Relaxed structures: NiSnSb2

In NiSnSb2, every Ni atom was replaced by Co or Pd. Each began in the structure of NiSnSb2, and the atoms and the lattice relaxed within its symmetry.

PdSnSb2 (R3m), held on the lattice of NiSnSb2, relaxed in PBEsol (VASP):
{"group": "R3m", "cell": {"a": 4.216, "c": 21.515}, "sites": [["Pd", "3a", 0, 0, 0.9954], ["Sb", "3a", 0, 0, 0.1126], ["Sb", "3a", 0, 0, 0.6347], ["Sn", "3a", 0, 0, 0.5073]]}
